Relaxed structures: C16H11ClO

In C16H11ClO, every Cl atom was replaced by Br or I. Each began in the structure of C16H11ClO, and the atoms and the lattice relaxed within its symmetry.

C16H11ClO (P1), relaxed in r2SCAN+rVV10+SOC:
29
Lattice="-3.7952 -0.0085 0.0119 1.4331 -6.2554 -0.0028 1.2238 0.715 11.9821" pbc="T T T"
H -2.603 -1.059 0.044
O -2.43 -5.392 0.219
C -1.832 -1.818 0.226
H -1.066 -1.315 0.827
C -2.366 -3.056 0.884
C 0.816 -3.225 2.059
H -2.684 -0.459 2.075
H 0.525 -4.255 2.271
C -3.095 -0.884 2.979
C 0.492 -2.262 3.09
H -1.856 -5.213 3.9
C 0.355 -0.016 3.995
C -0.064 -2.737 4.29
H -0.22 -3.803 4.412
C -0.202 -0.525 5.162
C -0.411 -1.888 5.327
H -0.839 -2.272 6.245
Cl 0.767 -5.677 6.416
H 1.253 -3.454 7.779
H -2.303 -1.024 7.983
C 0.868 -2.953 8.659
C 1.01 -1.566 8.771
H 0.141 -4.757 9.601
C 0.258 -3.68 9.669
C 0.559 -0.884 9.895
H 0.686 0.189 9.993
C -0.197 -2.993 10.792
C -0.042 -1.61 10.913
C -0.889 -3.513 11.979

C16H11BrO (P1), relaxed in r2SCAN+rVV10+SOC:
29
Lattice="-3.8351 0.0119 0.0357 1.4812 -6.2792 -0.0097 1.1561 0.705 12.183" pbc="T T T"
C -2.114 -4.219 0.024
H -2.629 -1.052 0.064
O -2.419 -5.386 0.249
C -1.854 -1.806 0.25
C -2.384 -3.047 0.906
H -1.093 -1.299 0.854
C 0.83 -3.241 2.053
H -2.733 -0.449 2.102
H 0.547 -4.273 2.263
C -3.142 -0.882 3.004
C 0.495 -2.282 3.084
H -1.869 -5.241 3.926
C 0.34 -0.042 4.002
C -0.063 -2.768 4.278
H -0.213 -3.836 4.393
C -0.21 -0.565 5.165
C -0.413 -1.928 5.323
H -0.84 -2.326 6.236
Br 0.757 -5.651 6.537
H 1.239 -3.45 8.034
H -2.385 -1.002 8.253
C 0.829 -2.951 8.904
C 0.958 -1.562 9.012
H 0.108 -4.758 9.846
C 0.212 -3.68 9.909
C 0.487 -0.879 10.128
H 0.606 0.195 10.223
C -0.262 -2.991 11.023
C -0.12 -1.606 11.141

C16H11IO (P1), relaxed in r2SCAN+rVV10+SOC:
29
Lattice="-3.972 0.0241 0.083 1.5544 -6.2355 0.0013 1.0595 0.6346 12.6069" pbc="T T T"
C -2.149 -4.165 0.08
H -2.693 -1.002 0.117
O -2.445 -5.335 0.3
C -1.916 -1.75 0.316
H -1.171 -1.241 0.938
C -2.453 -2.997 0.955
C 0.867 -3.223 2.034
H 0.595 -4.263 2.221
H -2.891 -0.411 2.204
C 0.486 -2.292 3.074
C -3.311 -0.875 3.087
H -2.018 -5.223 4.068
C 0.27 -0.085 4.056
C -0.095 -2.823 4.237
H -0.234 -3.896 4.311
C -0.295 -0.65 5.196
C -0.482 -2.022 5.299
H -0.926 -2.463 6.184
I 0.649 -5.641 6.77
H 1.23 -3.457 8.583
H -2.558 -0.997 8.849
C 0.783 -2.959 9.437
C 0.899 -1.57 9.547
H 0.045 -4.77 10.363
C 0.14 -3.69 10.423
C 0.389 -0.887 10.646
H 0.503 0.187 10.744
C -0.371 -3.001 11.521
C -0.243 -1.616 11.644
